Crystal record: BaAgI5Br (P1)

BaAgI5Br was modelled from SrAgBr6 (P-1) by replacing 83.3% of the Br by I in an ordered pattern, then replacing Sr by Ba.

Structure relaxed by PBEsol in our DFT code. Relaxed separately: the hybrid HSE06 (our DFT code) and the machine-learned potential PET-OMAD-S.

Computing times, on virtual CPUs of a shared AMD EPYC server
Method | k-points | One run
PBEsol (our DFT code) | 7×4×5 | 2.6 min on 1 CPU
MS-PBEl (VASP) | 7×4×5 | not given
r2SCAN (our DFT code) | 7×4×5 | 78 s on 2 CPUs
HSE12s (our DFT code) | 6×3×4 | 1.7 min on 6 CPUs
HSE06 (our DFT code) | 6×3×4 | 87 s on 6 CPUs
PET-OMAD-S | n/a | under 1 s on 1 CPU
One run is the wall time to compute the 8-atom cell from scratch, at fixed geometry with those k-points, plus any analysis of its bands, orbitals and charges, which differs between methods.

The formation energy's elemental references include the Br2 molecule and the I2 molecule. HSE06 tends to make a metal's bands too wide and its moments too large, so a GGA is often nearer to measurement. The density of states is a broadened average over interpolated bands, and can be 20% or more from the value at the Fermi level itself. A review of the runs doubts the density of states, as the average over energy may be far from the value at the Fermi level itself, and can even change the other way.

The crystal is triclinic (P1). Its primitive cell in POSCAR format:
BaAgI5Br
1.0
5.0432 0.1433 0.0739
-0.4508 8.3095 0.1084
-0.1367 -1.0436 8.1891
I Br Ba Ag
5 1 1 1
Direct
0.0098 0.7036 0.8197
0.9948 0.2974 0.1787
0.4254 0.1033 0.8046
0.5838 0.9032 0.1918
0.4507 0.368 0.587
0.5279 0.6164 0.4057
0.5028 0.5083 0.0114
0.0048 0.9998 0.0011

Formation energy (eV/atom): PBEsol gives −0.932, HSE06 gives −0.888, PET-OMAD-S gives −0.869
Volume per atom (Å³): PBEsol gives 43.05, HSE06 gives 48.51, PET-OMAD-S gives 43.22
Bulk modulus (GPa): PBEsol gives 9, HSE06 gives 7, PET-OMAD-S gives 8
Density of states at E_F (states/eV per atom): PBEsol gives 0.53, HSE06 gives 0.40

It has no band gap in PBEsol, and the states at the Fermi level are mainly I p. It has none in HSE12s or HSE06 either. The hybrid HSE06 in the program VASP has no result, as it failed a test of convergence.

At 0 K, PBEsol finds no imaginary vibration at the zone centre, though PET-OMAD-S finds a vibration that is very soft or unstable.